Relaxed structures: ScInAlN3

One point defect at a time was put into strained ScInAlN3: N vacancy (next to 3 In and 3 Sc); Sc-on-Al antisite; In vacancy. The perfect cell has 24 atoms. Its lattice was held, and the atoms relaxed.

A neutral N vacancy (next to 3 In and 3 Sc) in ScInAlN3 (P3m1), under -1.5% of biaxial strain in the (0001) plane, 24-atom cell, relaxed in PBEsol (GPAW):
{"group": "P3m1", "cell": {"a": 6.15, "c": 7.652}, "sites": [["Al", "1a", 0, 0, 0.6572], ["Al", "3d", 0.0033, 0.5017, 0.6635], ["In", "1c", "2/3", "1/3", 0.9908], ["In", "3d", 0.1624, 0.3247, 0.9979], ["N", "1b", "1/3", "2/3", 0.8111], ["N", "1c", "2/3", "1/3", 0.5166], ["N", "3d", 0.1668, 0.3336, 0.5133], ["N", "3d", 0.3342, 0.1671, 0.803], ["N", "3d", 0.501, 0.0021, 0.1764], ["Sc", "1b", "1/3", "2/3", 0.3443], ["Sc", "3d", 0.3417, 0.1709, 0.3467]]}

A neutral Sc-on-Al antisite in ScInAlN3 (P3m1), under -1.5% of biaxial strain in the (0001) plane, 24-atom cell, relaxed in PBEsol (GPAW):
{"group": "P3m1", "cell": {"a": 6.15, "c": 7.652}, "sites": [["Al", "3d", 0.5, 0, 0.661], ["In", "1c", "2/3", "1/3", 0.9976], ["In", "3d", 0.1673, 0.3347, 0.9966], ["N", "1a", 0, 0, 0.1768], ["N", "1b", "1/3", "2/3", 0.8053], ["N", "1c", "2/3", "1/3", 0.5141], ["N", "3d", 0.0001, 0.5, 0.1771], ["N", "3d", 0.1701, 0.3402, 0.5088], ["N", "3d", 0.3462, 0.1731, 0.8132], ["Sc", "1a", 0, 0, 0.6698], ["Sc", "1b", "1/3", "2/3", 0.3404], ["Sc", "3d", 0.3339, 0.167, 0.342]]}
